Crystal record: RuNiSi3 (I4mm)

RuNiSi3 was modelled from RuNiAl3 (I4mm; itself made from Ru2Al3 by substitution) by replacing Al by Si.

Method
The geometry is from PBE (VASP, 500 eV cutoff) under symmetry constraints. Values from the machine-learned potential PET-OMat-S follow a separate relaxation.

Computing times, on virtual CPUs of a shared server
Method | k-points | One run
PBE (VASP) | 11×11×11 | 83 s on 1 CPU
PET-OMat-S | n/a | under 1 s on 1 CPU
One run is the wall time to compute the 5-atom cell from scratch, at fixed geometry with those k-points, plus any analysis of its bands, orbitals and charges, which differs between methods.

A machine-learned potential finds that this structure, once disturbed, distorts and gains at least 35 meV per atom. The properties listed below are for a state with no moment on Ni. The plasma energy is the unscreened one, from the bands' slopes on the Fermi surface, which was sampled on a fine grid of its own, and not on the k-mesh. It is not the plasmon's energy, which is shifted by transitions between bands. Among metals that have been measured, Drude fits to optical data mostly come within 10% of such values for simple and noble metals. They are up to about 40% lower for transition metals and their compounds, and lower still for strongly correlated ones. The mean over directions is a root mean square. The product ρλ of resistivity and mean free path follows from the Fermi surface alone, which was sampled on a fine grid of its own, and not on the k-mesh. It assumes one mean free path λ for all electrons, and gives neither ρ nor λ by itself. The smaller it is, the less resistivity a thin film's or wire's surfaces add. As a guide to real films it is rough: among metals that have been measured, fits to resistivity against thickness match it for some, and are larger for most, at times tenfold. The mean over directions is a harmonic one, and can be far from the value in any one direction: here the values in the basal plane and along c differ by a factor of up to 1.7.

Structure
The crystal is tetragonal (I4mm). Its primitive cell in extended XYZ format, in Å:
5
Lattice="0 -3.1601 0 -3.1601 0 0 1.58 -1.58 -6.3473" pbc="T T T"
Si -1.58 -1.58 -6.32
Si 0 -3.16 -2.552
Si -1.58 -1.58 -3.933
Ni 0 -3.16 -4.859
Ru -1.58 -1.58 -1.377

Stability
At 0 K, PET-OMat-S finds it unstable against strain.

Properties
Method | Formation energy (eV/atom) | Volume per atom (Å³) | Drude plasma energy (mean over directions), in eV | Resistivity times mean free path, ρλ (mean over directions), in 10⁻¹⁶ Ω m²
PBE | −0.248 | 12.68 | 3.83 | 14.6
PET-OMat-S | −0.229 | 12.72 | n/a | n/a

It has no band gap in PBE.